Crystal record: Cs2AuSb (Cmcm)

The starting structure is a calculated one, made by putting other elements into a structure from the Materials Project or the Crystallography Open Database and relaxing it with the learned potential PET-OMat.

Structure relaxed by r2SCAN in our DFT code. Also run on that structure: the hybrid HSE06 (VASP) and the hybrid DD-r2SCANH+SOC (our DFT code). Relaxed separately: PBEsol (our DFT code).

Computing times, on virtual CPUs of a shared AMD EPYC server
Method | k-points | One run
r2SCAN (our DFT code) | 4×4×4 | 49 s on 1 CPU
PBEsol (our DFT code) | 4×4×4 | 27 s on 1 CPU
LAK (VASP) | 4×4×4 | not given
rMS-RPBEl (VASP) | 4×4×4 | not given
HSE06 (VASP) | 2×2×2 | not given
DD-r2SCANH+SOC (our DFT code) | 2×2×2 | 2.8 min on 4 CPUs
One run is the wall time to compute the 8-atom cell from scratch, at fixed geometry with those k-points, plus any analysis of its bands, orbitals and charges, which differs between methods. One run of DD-r2SCANH+SOC (our DFT code) leaves out the run for its permittivity.

DD-r2SCANH is a dielectric-dependent global hybrid on r2SCAN, whose share of exact exchange is 1/ε∞. By the cell's electronic permittivity in r2SCAN, 1/ε∞ is 15.6%.

The crystal is orthorhombic, Cmcm (No. 63), with a = 11.719 Å, b = 7.986 Å, c = 7.284 Å. Its sites are Sb 4c (0, 0.243, 3/4); Cs 8g (0.1657, 0.320, 1/4); Au 4a (0, 0, 0).

Property | Method and value
Band gap (eV) | r2SCAN gives 1.33, HSE06 gives 1.72, PBEsol gives 1.03, DD-r2SCANH+SOC gives 1.98
Formation energy (eV/atom) | r2SCAN gives −0.639, PBEsol gives −0.496
Volume per atom (Å³) | r2SCAN gives 42.61, PBEsol gives 40.30
Bulk modulus (GPa) | PBEsol gives 14
Harmonic-mean electron mass (m_e) | PBEsol gives 0.489
Harmonic-mean hole mass (m_e) | r2SCAN gives 1.27, PBEsol gives 1.05
Long-wavelength refractive index | r2SCAN gives 2.53
Shear modulus (GPa) | PBEsol gives 5
Debye temperature from elasticity (K) | PBEsol gives 88

In r2SCAN the gap is indirect. rMS-RPBEl in the program VASP disagrees on the volume per atom, giving 46.82 Å³. LAK in the program VASP disagrees on the harmonic-mean electron mass, giving 0.628 m_e.

At 0 K, r2SCAN finds no imaginary vibration at the zone centre.